Relaxed structures: SrCa2Zn2Ga2

Films of SrCa2Zn2Ga2 with (11-20) faces were cut to different thicknesses. Each has the bulk's composition, and bare surfaces. Indices refer to the conventional cell of the ordered crystal (R-3m). The in-plane lattice was held at the bulk's, and all atoms relaxed.

SrCa2Zn2Ga2 (R-3m), relaxed in PBEsol:
{"group": "R-3m", "cell": {"a": 4.489, "c": 29.859}, "sites": [["Ca", "6c", 0, 0, 0.1257], ["Ga", "6c", 0, 0, 0.2578], ["Sr", "3a", 0, 0, 0], ["Zn", "6c", 0, 0, 0.406]]}

The (11-20) surface of SrCa2Zn2Ga2 (R-3m), 4.5 Å film, relaxed in r2SCAN:
14
Lattice="10.4164 0.0121 0 -1.9758 7.5872 0 0 0 15.2446" pbc="T T F"
Ca 5.349 2.28 6.061
Ca 3.091 5.319 6.061
Ga 2.162 2.325 6.598
Ga 6.279 5.275 6.598
Zn 2.992 0.028 6.753
Zn 5.449 7.571 6.753
Sr -0.988 3.794 7.024
Sr 0 0 8.22
Zn 2.004 3.822 8.491
Zn 6.437 3.777 8.491
Ga 7.267 1.481 8.647
Ga 1.174 6.118 8.647
Ca 4.079 1.526 9.184
Ca 4.361 6.074 9.184

The (11-20) surface of SrCa2Zn2Ga2 (R-3m), 4.5 Å film, relaxed in PBEsol:
14
Lattice="10.2779 -0.002 0 -1.9598 7.5254 0 0 0 15.2446" pbc="T T F"
Ca 5.275 2.25 6.068
Ca 3.043 5.273 6.068
Ga 2.115 2.305 6.598
Ga 6.203 5.218 6.598
Zn 2.98 0.026 6.736
Zn 5.338 7.497 6.736
Sr -0.98 3.763 7.054
Sr 0 0 8.191
Zn 6.318 3.734 8.509
Zn 2 3.789 8.509
Ga 7.183 1.455 8.646
Ga 1.135 6.068 8.646
Ca 4.023 1.51 9.177
Ca 4.295 6.013 9.177

The (11-20) surface of SrCa2Zn2Ga2 (R-3m), 6.7 Å film, relaxed in r2SCAN:
21
Lattice="10.4164 0.0121 0 -1.9758 7.5872 0 0 0 17.4892" pbc="T T F"
Ca 5.595 2.463 5.904
Ca 2.846 5.136 5.904
Ga 2.181 2.25 6.487
Ga 6.259 5.35 6.487
Zn 7.726 0.234 6.651
Sr -0.988 3.794 6.653
Zn 0.714 7.366 6.651
Sr 0 0 8.745
Ca 4.06 1.424 8.745
Ga 7.403 1.683 8.745
Zn 1.865 3.51 8.745
Zn 6.576 4.089 8.745
Ga 1.038 5.916 8.745
Ca 4.381 6.175 8.745
Zn 7.726 0.234 10.838
Sr -0.988 3.794 10.836
Zn 0.714 7.366 10.838
Ga 2.181 2.25 11.002
Ga 6.259 5.35 11.002
Ca 5.595 2.463 11.585
Ca 2.846 5.136 11.585

The (11-20) surface of SrCa2Zn2Ga2 (R-3m), 6.7 Å film, relaxed in PBEsol:
21
Lattice="10.2779 -0.002 0 -1.9598 7.5254 0 0 0 17.4892" pbc="T T F"
Ca 5.513 2.425 5.939
Ca 2.805 5.099 5.939
Ga 2.138 2.225 6.505
Ga 6.18 5.298 6.505
Zn 7.642 0.241 6.649
Zn 0.677 7.283 6.649
Sr -0.98 3.763 6.69
Sr 0 0 8.745
Ca 4.003 1.387 8.745
Ga 7.312 1.664 8.745
Zn 1.851 3.486 8.745
Zn 6.467 4.038 8.745
Ga 1.006 5.859 8.745
Ca 4.315 6.137 8.745
Zn 7.642 0.241 10.84
Sr -0.98 3.763 10.799
Zn 0.677 7.283 10.84
Ga 2.138 2.225 10.984
Ga 6.18 5.298 10.984
Ca 5.513 2.425 11.551
Ca 2.805 5.099 11.551

The (11-20) surface of SrCa2Zn2Ga2 (R-3m), 9.0 Å film, relaxed in r2SCAN:
28
Lattice="10.4164 0.0121 0 -1.9758 7.5872 0 0 0 19.7338" pbc="T T F"
Ca 5.533 2.531 6.292
Ca 2.908 5.068 6.292
Ga 2.222 2.126 6.427
Ga 6.219 5.473 6.427
Sr -0.988 3.794 6.515
Zn 7.926 0.355 6.607
Zn 0.514 7.244 6.607
Ga 7.538 1.918 8.608
Zn 1.544 3.166 8.635
Zn 6.896 4.433 8.635
Ga 0.903 5.681 8.608
Sr 0 0 8.792
Ca 3.687 0.995 8.881
Ca 4.754 6.604 8.881
Ca 5.742 2.81 10.853
Sr -0.988 3.794 10.942
Ca 2.699 4.789 10.853
Zn 7.884 0.639 11.099
Ga 1.891 1.887 11.126
Ga 6.55 5.712 11.126
Zn 0.557 6.96 11.099
Zn 1.502 3.45 13.127
Zn 6.938 4.149 13.127
Sr 0 0 13.219
Ga 7.207 1.68 13.307
Ga 1.234 5.92 13.307
Ca 3.896 1.274 13.442
Ca 4.545 6.325 13.442

The (11-20) surface of SrCa2Zn2Ga2 (R-3m), 9.0 Å film, relaxed in PBEsol:
28
Lattice="10.2779 -0.002 0 -1.9598 7.5254 0 0 0 19.7338" pbc="T T F"
Ca 5.467 2.497 6.327
Ca 2.851 5.026 6.327
Ga 2.168 2.099 6.454
Sr -0.98 3.763 6.548
Ga 6.15 5.425 6.454
Zn 7.842 0.373 6.612
Zn 0.476 7.15 6.612
Ga 7.457 1.907 8.637
Ga 0.861 5.617 8.637
Zn 1.485 3.111 8.674
Zn 6.834 4.412 8.674
Sr 0 0 8.792
Ca 3.646 0.972 8.877
Ca 4.672 6.552 8.877
Ca 5.652 2.789 10.857
Sr -0.98 3.763 10.942
Ca 2.666 4.735 10.857
Zn 7.813 0.649 11.06
Ga 1.841 1.854 11.096
Ga 6.477 5.669 11.096
Zn 0.505 6.874 11.06
Zn 1.456 3.387 13.121
Zn 6.862 4.136 13.121
Sr 0 0 13.186
Ga 7.13 1.662 13.279
Ga 1.188 5.861 13.279
Ca 3.831 1.264 13.407
Ca 4.487 6.26 13.407

The (11-20) surface of SrCa2Zn2Ga2 (R-3m), 11.2 Å film, relaxed in r2SCAN:
35
Lattice="10.4164 0.0121 0 -1.9758 7.5872 0 0 0 21.9783" pbc="T T F"
Ca 5.52 2.52 6.236
Ca 2.92 5.08 6.236
Ga 2.266 2.146 6.422
Ga 6.174 5.453 6.422
Sr -0.988 3.794 6.548
Zn 7.819 0.31 6.633
Zn 0.622 7.289 6.633
Ga 7.455 1.912 8.632
Zn 1.547 3.15 8.639
Zn 6.893 4.45 8.639
Ga 0.986 5.687 8.632
Sr 0 0 8.661
Ca 3.772 1.059 8.923
Ca 4.669 6.54 8.923
Zn 8.007 0.712 10.989
Ga 1.734 1.845 10.989
Ca 5.857 2.936 10.989
Sr -0.988 3.794 10.989
Ca 2.584 4.664 10.989
Ga 6.706 5.754 10.989
Zn 0.434 6.887 10.989
Ca 3.772 1.059 13.055
Ca 4.669 6.54 13.055
Sr 0 0 13.317
Ga 7.455 1.912 13.346
Zn 1.547 3.15 13.339
Zn 6.893 4.45 13.339
Ga 0.986 5.687 13.346
Zn 7.819 0.31 15.345
Zn 0.622 7.289 15.345
Sr -0.988 3.794 15.43
Ga 2.266 2.146 15.556
Ga 6.174 5.453 15.556
Ca 5.52 2.52 15.743
Ca 2.92 5.08 15.743

The (11-20) surface of SrCa2Zn2Ga2 (R-3m), 11.2 Å film, relaxed in PBEsol:
35
Lattice="10.2779 -0.002 0 -1.9598 7.5254 0 0 0 21.9783" pbc="T T F"
Ca 5.441 2.479 6.291
Ca 2.877 5.044 6.291
Ga 2.217 2.124 6.455
Ga 6.101 5.4 6.455
Zn 7.719 0.32 6.645
Sr -0.98 3.763 6.574
Zn 0.599 7.203 6.645
Sr 0 0 8.656
Ga 7.376 1.895 8.66
Zn 1.484 3.104 8.667
Zn 6.835 4.419 8.667
Ga 0.943 5.628 8.66
Ca 3.708 1.037 8.951
Ca 4.61 6.486 8.951
Zn 7.952 0.723 10.989
Ga 1.647 1.803 10.989
Ca 5.769 2.919 10.989
Sr -0.98 3.763 10.989
Ca 2.549 4.605 10.989
Ga 6.671 5.721 10.989
Zn 0.367 6.8 10.989
Ca 3.708 1.037 13.027
Ca 4.61 6.486 13.027
Sr 0 0 13.323
Ga 7.376 1.895 13.318
Zn 1.484 3.104 13.311
Zn 6.835 4.419 13.311
Ga 0.943 5.628 13.318
Zn 7.719 0.32 15.334
Zn 0.599 7.203 15.334
Sr -0.98 3.763 15.404
Ga 2.217 2.124 15.524
Ga 6.101 5.4 15.524
Ca 5.441 2.479 15.687
Ca 2.877 5.044 15.687
